Relaxed structures: Mg3Cd2Zn3S8

In Mg3Cd2Zn3S8, a fraction x of the Zn atoms was replaced by Be. Every composition used one cell of 16 atoms with 3 of these sites, and the atoms and the lattice relaxed.

Mg3Cd2BeZn2S8 (Cmm2), relaxed in PBEsol (VASP):
{"group": "Cmm2", "cell": {"a": 7.784, "b": 7.796, "c": 11.055}, "sites": [["Be", "2b", 0, 0.5, 0.9916], ["Cd", "2a", 0, 0, 0.5057], ["Cd", "2a", 0, 0, 0.9945], ["Mg", "2b", 0, 0.5, 0.5086], ["Mg", "4c", 0.25, 0.25, 0.238], ["S", "4d", 0.2225, 0.5, 0.8783], ["S", "4d", 0.244, 0.5, 0.3694], ["S", "4e", 0, 0.2524, 0.6447], ["S", "4e", 0, 0.281, 0.1072], ["Zn", "4c", 0.25, 0.25, 0.7622]]}

Mg3Cd2Be2ZnS8 (P2), relaxed in PBEsol (VASP):
{"group": "P2", "cell": {"a": 5.391, "b": 10.98, "c": 5.464, "beta": 90.14}, "sites": [["Be", "1b", 0, 0.7621, 0.5], ["Be", "1d", 0.5, 0.9844, 0.5], ["Cd", "1a", 0, 0.5116, 0], ["Cd", "1a", 0, 0.9891, 0], ["Mg", "1b", 0, 0.2372, 0.5], ["Mg", "1c", 0.5, 0.2387, 0], ["Mg", "1d", 0.5, 0.5158, 0.5], ["S", "2e", 0.2346, 0.6546, 0.7322], ["S", "2e", 0.2574, 0.3726, 0.2564], ["S", "2e", 0.2609, 0.8686, 0.2915], ["S", "2e", 0.2844, 0.1037, 0.7204], ["Zn", "1c", 0.5, 0.7621, 0]]}

Mg3Cd2Be3S8 (Cmm2), relaxed in PBEsol (VASP):
{"group": "Cmm2", "cell": {"a": 7.529, "b": 7.566, "c": 10.976}, "sites": [["Be", "2b", 0, 0.5, 0.9782], ["Be", "4c", 0.25, 0.25, 0.762], ["Cd", "2a", 0, 0, 0.5162], ["Cd", "2a", 0, 0, 0.986], ["Mg", "2b", 0, 0.5, 0.5214], ["Mg", "4c", 0.25, 0.25, 0.238], ["S", "4d", 0.2255, 0.5, 0.8603], ["S", "4d", 0.2423, 0.5, 0.3749], ["S", "4e", 0, 0.2504, 0.6629], ["S", "4e", 0, 0.2833, 0.101]]}
